HfTiN2 (C2)

The starting structure is that of TiN (Fm-3m), with 1/2 of the Ti replaced by Hf in one ordered arrangement.

PBEsol: plane-wave DFT, gave the structure
PET-MAD-S 1.6: machine-learned potential, relaxed for itself

Computing times, on virtual CPUs of a shared Intel Xeon (Granite Rapids) server
Method | k-points | One run
PBEsol | 8×8×7 | 3.1 min on 2 CPUs
r2SCAN | 8×8×7 | 4.6 min on 1 CPU
PET-MAD-S 1.6 | n/a | under 1 s on 1 CPU
One run is the wall time to compute the 12-atom cell from scratch, at fixed geometry with those k-points, plus any analysis of its bands, orbitals and charges, which differs between methods.

The density of states is a broadened average over interpolated bands, and can be 20% or more from the value at the Fermi level itself.

The crystal is monoclinic (C2). Its primitive cell in POSCAR format:
HfTiN2
1.0
5.3564 -0.0003 0.0001
-2.6782 4.6388 0.0001
-0.8909 -1.5429 5.0455
N Ti Hf
6 3 3
Direct
0.2551 0.251 0.7534
0.749 0.7449 0.2466
0.5891 0.9189 0.7543
0.4162 0.0906 0.2472
0.0811 0.4109 0.2457
0.9094 0.5838 0.7528
0.0014 0.9986 0
0.5037 0.4963 0.5
0.661 0.339 0
0.3349 0.6651 0
0.1651 0.8349 0.5
0.834 0.166 0.5

Property | PBEsol | PET-MAD-S 1.6
Formation energy (eV/atom) | −1.872 | −1.941
Volume per atom (Å³) | 10.45 | 10.67
Bulk modulus (GPa) | n/a | 233
Density of states within 0.4 eV of E_F (states/eV per atom) | 0.38 | n/a

It has no band gap in PBEsol, and the states at the Fermi level are mainly Ti d and Hf d.

At 0 K, PET-MAD-S 1.6 finds no imaginary vibration at the zone centre.